Relaxed structures: ScZr2Fe

The amount of W in ScZr2Fe was varied, by putting it in place of one Sc atom in cells of 32 and 16 atoms. In each cell the atoms and the lattice relaxed.

ScZr2Fe (Pnma), relaxed in PBEsol:
{"group": "Pnma", "cell": {"a": 6.275, "b": 8.758, "c": 5.641}, "sites": [["Fe", "4c", 0.1121, 0.75, 0.4169], ["Sc", "4c", 0.036, 0.25, 0.1368], ["Zr", "8d", 0.1719, 0.0614, 0.6742]]}

ScZr2Fe (Pnma), relaxed in r2SCAN+rVV10:
{"group": "Pnma", "cell": {"a": 6.293, "b": 8.873, "c": 5.702}, "sites": [["Fe", "4c", 0.1122, 0.75, 0.4183], ["Sc", "4c", 0.0354, 0.25, 0.1371], ["Zr", "8d", 0.1694, 0.0623, 0.6774]]}

ScZr2Fe (Pnma), relaxed in HSE06:
{"group": "Pnma", "cell": {"a": 6.251, "b": 8.973, "c": 5.719}, "sites": [["Fe", "4c", 0.1167, 0.75, 0.4138], ["Sc", "4c", 0.0343, 0.25, 0.1393], ["Zr", "8d", 0.1663, 0.0645, 0.6803]]}

ScZr2Fe (Pnma), relaxed in HISS+SOC:
{"group": "Pnma", "cell": {"a": 6.302, "b": 8.806, "c": 5.817}, "sites": [["Fe", "4c", 0.1212, 0.75, 0.4318], ["Sc", "4c", 0.0367, 0.25, 0.1317], ["Zr", "8d", 0.1671, 0.066, 0.6783]]}

W substituting for Sc in ScZr2Fe (Pnma), 12.5% W, relaxed in r2SCAN:
32
Lattice="-6.2924 0 -5.7421 6.2241 0 -5.6656 0 -8.8842 0" pbc="T T T"
W 0.255 -6.663 -10.517
Zr -1.085 -3.931 -9.618
Zr -1.085 -0.511 -9.618
Fe 0.63 -2.221 -9.029
Fe -0.697 -6.663 -8.296
Sc -3.382 -2.221 -7.782
Sc 2.846 -2.221 -7.794
Zr 1.032 -8.303 -7.541
Zr 1.032 -5.023 -7.541
Zr -2.114 -8.309 -6.749
Zr -2.114 -5.017 -6.749
Zr 4.209 -8.284 -6.618
Zr 4.209 -5.042 -6.618
Sc -0.28 -2.221 -6.5
Fe -3.955 -6.663 -6.052
Fe 2.377 -6.663 -6.083
Fe 3.813 -2.221 -5.323
Fe -2.511 -2.221 -5.183
Sc 0.179 -6.663 -4.893
Zr -4.279 -3.953 -4.727
Zr 2.031 -3.867 -4.667
Zr 2.031 -0.575 -4.667
Zr -4.279 -0.489 -4.727
Zr -1.127 -3.899 -3.885
Zr -1.127 -0.543 -3.885
Sc 3.399 -6.663 -3.651
Sc -2.958 -6.663 -3.619
Fe 0.658 -2.221 -3.327
Fe -0.697 -6.663 -2.415
Zr 1.055 -8.312 -1.812
Zr 1.055 -5.015 -1.812
Sc -0.215 -2.221 -0.827

W substituting for Sc in ScZr2Fe (Pnma), 12.5% W, relaxed in PBEsol:
32
Lattice="-6.2485 0 -5.6654 6.1907 0 -5.6009 0 -8.7287 0" pbc="T T T"
W 0.261 -6.547 -10.358
Zr -1.089 -3.875 -9.481
Zr -1.089 -0.489 -9.481
Fe 0.624 -2.182 -8.893
Fe -0.703 -6.547 -8.134
Sc -3.352 -2.182 -7.701
Sc 2.836 -2.182 -7.69
Zr 1.051 -8.176 -7.482
Zr 1.051 -4.917 -7.482
Zr -2.075 -8.184 -6.639
Zr -2.075 -4.909 -6.639
Zr 4.214 -8.144 -6.522
Zr 4.214 -4.949 -6.522
Sc -0.266 -2.182 -6.402
Fe -3.914 -6.547 -6
Fe 2.37 -6.547 -6.025
Fe -2.482 -2.182 -5.152
Fe 3.787 -2.182 -5.241
Sc 0.186 -6.547 -4.853
Zr -4.269 -3.881 -4.684
Zr -4.269 -0.483 -4.684
Zr 2.006 -3.818 -4.635
Zr 2.006 -0.546 -4.635
Zr -1.133 -3.839 -3.807
Zr -1.133 -0.526 -3.807
Sc -2.94 -6.547 -3.576
Sc 3.375 -6.547 -3.603
Fe 0.659 -2.182 -3.287
Fe -0.695 -6.547 -2.402
Zr 1.068 -8.179 -1.814
Zr 1.068 -4.914 -1.814
Sc -0.217 -2.182 -0.814

W substituting for Sc in ScZr2Fe (Pnma), 12.5% W, relaxed in r2SCAN+rVV10:
32
Lattice="-6.2717 0 -5.7207 6.2072 0 -5.6485 0 -8.8497 0" pbc="T T T"
W 0.25 -6.637 -10.486
Zr -1.083 -3.918 -9.583
Zr -1.083 -0.507 -9.583
Fe 0.629 -2.212 -8.989
Fe -0.691 -6.637 -8.264
Sc -3.366 -2.212 -7.758
Sc 2.843 -2.212 -7.767
Zr 1.036 -8.277 -7.519
Zr 1.036 -4.997 -7.519
Zr -2.1 -8.282 -6.722
Zr -2.1 -4.993 -6.722
Zr 4.204 -8.255 -6.593
Zr 4.204 -5.019 -6.593
Sc -0.273 -2.212 -6.472
Fe 2.372 -6.637 -6.062
Fe -3.939 -6.637 -6.032
Fe 3.801 -2.212 -5.307
Fe -2.502 -2.212 -5.174
Sc 0.176 -6.637 -4.881
Zr -4.269 -3.938 -4.714
Zr 2.021 -3.858 -4.655
Zr 2.021 -0.567 -4.655
Zr -4.269 -0.487 -4.714
Zr -1.127 -3.89 -3.866
Zr -1.127 -0.535 -3.866
Sc -2.951 -6.637 -3.605
Sc 3.388 -6.637 -3.637
Fe 0.654 -2.212 -3.316
Fe -0.694 -6.637 -2.408
Zr 1.057 -8.284 -1.811
Zr 1.057 -4.991 -1.811
Sc -0.211 -2.212 -0.825

W substituting for Sc in ScZr2Fe (Pnma), 12.5% W, relaxed in HSE06:
32
Lattice="-6.2187 0 -5.6774 6.1799 0 -5.6333 0 -9.042 0" pbc="T T T"
W 0.228 -6.782 -10.52
Zr -1.043 -3.979 -9.515
Zr -1.043 -0.542 -9.515
Fe 0.723 -2.261 -9.123
Fe -0.682 -6.782 -8.245
Sc 2.877 -2.261 -7.767
Sc -3.298 -2.261 -7.663
Zr 1.032 -8.411 -7.431
Zr 1.032 -5.153 -7.431
Zr -2.079 -8.403 -6.727
Zr -2.079 -5.16 -6.727
Zr 4.164 -8.423 -6.587
Zr 4.164 -5.14 -6.587
Sc -0.213 -2.261 -6.564
Fe -3.949 -6.782 -5.986
Fe 2.332 -6.782 -5.981
Fe 3.865 -2.261 -5.244
Fe -2.625 -2.261 -4.915
Sc 0.11 -6.782 -4.785
Zr -4.232 -4.124 -4.644
Zr 2.042 -3.89 -4.643
Zr 2.042 -0.631 -4.643
Zr -4.232 -0.397 -4.644
Zr -1.096 -3.899 -3.938
Zr -1.096 -0.622 -3.938
Sc 3.389 -6.782 -3.656
Sc -2.909 -6.782 -3.601
Fe 0.704 -2.261 -3.303
Fe -0.669 -6.782 -2.213
Zr 1.035 -8.448 -1.817
Zr 1.035 -5.115 -1.817
Sc -0.153 -2.261 -0.798

W substituting for Sc in ScZr2Fe (Pnma), 25% W, relaxed in r2SCAN:
16
Lattice="0.0602 0 5.6486 6.2035 0 0.0674 0 8.9311 0" pbc="T T T"
Fe 3.8 6.698 0.486
W 0.235 2.233 0.863
Zr 2.004 4.995 1.021
Zr 2.004 8.402 1.021
Zr 5.167 4.941 1.831
Zr 5.167 8.456 1.831
Sc 3.396 2.233 2.066
Fe 0.659 6.698 2.289
Fe 5.625 2.233 3.168
Sc 2.925 6.698 3.618
Zr 1.113 0.592 3.866
Zr 1.113 3.873 3.866
Zr 4.257 0.621 4.764
Zr 4.257 3.844 4.764
Sc 6.043 6.698 4.887
Fe 2.345 2.233 5.384

W substituting for Sc in ScZr2Fe (Pnma), 25% W, relaxed in PBEsol:
16
Lattice="0.0496 0 5.5937 6.1647 0 0.0554 0 8.7534 0" pbc="T T T"
Fe 3.757 6.565 0.453
W 0.227 2.188 0.866
Zr 1.958 4.878 0.978
Zr 1.958 8.253 0.978
Zr 5.111 4.851 1.829
Zr 5.111 8.279 1.829
Sc 3.372 2.188 2.033
Fe 0.667 6.565 2.317
Fe 5.566 2.188 3.174
Sc 2.9 6.565 3.57
Zr 1.126 0.56 3.78
Zr 1.126 3.816 3.78
Zr 4.256 0.595 4.736
Zr 4.256 3.781 4.736
Sc 5.99 6.565 4.839
Fe 2.333 2.188 5.294

W substituting for Sc in ScZr2Fe (Pnma), 25% W, relaxed in r2SCAN+rVV10:
16
Lattice="0.0566 0 5.6304 6.183 0 0.0634 0 8.9007 0" pbc="T T T"
Fe 3.783 6.676 0.482
W 0.234 2.225 0.86
Zr 1.99 4.973 1.013
Zr 1.99 8.378 1.013
Zr 5.143 4.922 1.826
Zr 5.143 8.429 1.826
Sc 3.377 2.225 2.061
Fe 0.653 6.676 2.285
Fe 5.602 2.225 3.161
Sc 2.918 6.676 3.605
Zr 1.112 0.584 3.845
Zr 1.112 3.866 3.845
Zr 4.247 0.615 4.75
Zr 4.247 3.835 4.75
Sc 6.024 6.676 4.868
Fe 2.339 2.225 5.36

W substituting for Sc in ScZr2Fe (Pnma), 25% W, relaxed in HSE06:
16
Lattice="0.1394 0 5.4646 6.2457 0 0.1517 0 9.2291 0" pbc="T T T"
Fe 4.049 6.922 0.705
W 0.24 2.307 0.856
Zr 2.199 5.303 1.14
Zr 2.199 8.541 1.14
Zr 5.279 4.974 1.763
Zr 5.279 8.87 1.763
Fe 0.53 6.922 1.917
Sc 3.316 2.307 2.043
Fe 5.62 2.307 3.148
Sc 3.248 6.922 3.632
Zr 1.057 0.656 3.843
Zr 1.057 3.959 3.843
Zr 4.169 0.688 4.587
Zr 4.169 3.926 4.587
Sc 6.308 6.922 4.77
Fe 2.359 2.307 5.195

W substituting for Sc in ScZr2Fe (Pnma), 25% W, relaxed in HISS+SOC:
16
Lattice="0.1291 0 5.4749 6.2256 0 0.1408 0 9.2702 0" pbc="T T T"
Fe 4.024 6.953 0.712
W 0.245 2.318 0.853
Zr 2.173 5.308 1.159
Zr 2.173 8.597 1.159
Zr 5.255 5 1.742
Zr 5.255 8.905 1.742
Fe 0.519 6.953 1.922
Sc 3.295 2.318 2.035
Fe 5.588 2.318 3.131
Sc 3.296 6.953 3.609
Zr 1.03 0.664 3.846
Zr 1.03 3.971 3.846
Zr 4.141 0.701 4.58
Zr 4.141 3.934 4.58
Sc 0.116 6.953 4.647
Fe 2.332 2.318 5.221
